Relaxed structures: Ba3CaTa2O9

In Ba3CaTa2O9, every Ca atom was replaced by Mg or Cd. Each began in the structure of Ba3CaTa2O9, and the atoms and the lattice relaxed within its symmetry.

Ba3CaTa2O9 (P-3m1), relaxed in HSE06 (our DFT code):
{"group": "P-3m1", "cell": {"a": 5.901, "c": 7.297}, "sites": [["Ba", "1a", 0, 0, 0], ["Ba", "2d", "1/3", "2/3", 0.3307], ["Ca", "1b", 0, 0, 0.5], ["O", "3e", 0, 0.5, 0], ["O", "6i", 0.1773, 0.3546, 0.6877], ["Ta", "2d", "1/3", "2/3", 0.8313]]}

Ba3CaTa2O9 (P-3m1), relaxed in PBEsol (our DFT code):
{"group": "P-3m1", "cell": {"a": 5.874, "c": 7.261}, "sites": [["Ba", "1a", 0, 0, 0], ["Ba", "2d", "1/3", "2/3", 0.3323], ["Ca", "1b", 0, 0, 0.5], ["O", "3e", 0, 0.5, 0], ["O", "6i", 0.1762, 0.3525, 0.6865], ["Ta", "2d", "1/3", "2/3", 0.8317]]}

Ba3CaTa2O9 (P-3m1), relaxed in GAM (VASP):
{"group": "P-3m1", "cell": {"a": 5.982, "c": 7.394}, "sites": [["Ba", "1a", 0, 0, 0], ["Ba", "2d", "1/3", "2/3", 0.3242], ["Ca", "1b", 0, 0, 0.5], ["O", "3e", 0, 0.5, 0], ["O", "6i", 0.1781, 0.3562, 0.6876], ["Ta", "2d", "1/3", "2/3", 0.8279]]}

Ba3MgTa2O9 (P-3m1), relaxed in GAM (VASP):
{"group": "P-3m1", "cell": {"a": 5.854, "c": 7.187}, "sites": [["Ba", "1a", 0, 0, 0], ["Ba", "2d", "1/3", "2/3", 0.3321], ["Mg", "1b", 0, 0, 0.5], ["O", "3e", 0, 0.5, 0], ["O", "6i", 0.1732, 0.3464, 0.6758], ["Ta", "2d", "1/3", "2/3", 0.8208]]}

Ba3CdTa2O9 (P-3m1), relaxed in HSE06 (our DFT code):
{"group": "P-3m1", "cell": {"a": 5.879, "c": 7.268}, "sites": [["Ba", "1a", 0, 0, 0], ["Ba", "2d", "1/3", "2/3", 0.3358], ["Cd", "1b", 0, 0, 0.5], ["O", "3e", 0, 0.5, 0], ["O", "6i", 0.1769, 0.3538, 0.6869], ["Ta", "2d", "1/3", "2/3", 0.8318]]}

Ba3CdTa2O9 (P-3m1), relaxed in PBEsol (our DFT code):
{"group": "P-3m1", "cell": {"a": 5.853, "c": 7.24}, "sites": [["Ba", "1a", 0, 0, 0], ["Ba", "2d", "1/3", "2/3", 0.3373], ["Cd", "1b", 0, 0, 0.5], ["O", "3e", 0, 0.5, 0], ["O", "6i", 0.1759, 0.3518, 0.6861], ["Ta", "2d", "1/3", "2/3", 0.8323]]}

Ba3CdTa2O9 (P-3m1), relaxed in r2SCAN (our DFT code):
{"group": "P-3m1", "cell": {"a": 5.886, "c": 7.273}, "sites": [["Ba", "1a", 0, 0, 0], ["Ba", "2d", "1/3", "2/3", 0.3369], ["Cd", "1b", 0, 0, 0.5], ["O", "3e", 0, 0.5, 0], ["O", "6i", 0.1767, 0.3535, 0.6864], ["Ta", "2d", "1/3", "2/3", 0.832]]}

Ba3CdTa2O9 (P-3m1), relaxed in GAM (VASP):
{"group": "P-3m1", "cell": {"a": 5.971, "c": 7.386}, "sites": [["Ba", "1a", 0, 0, 0], ["Ba", "2d", "1/3", "2/3", 0.328], ["Cd", "1b", 0, 0, 0.5], ["O", "3e", 0, 0.5, 0], ["O", "6i", 0.1781, 0.3561, 0.6881], ["Ta", "2d", "1/3", "2/3", 0.8291]]}
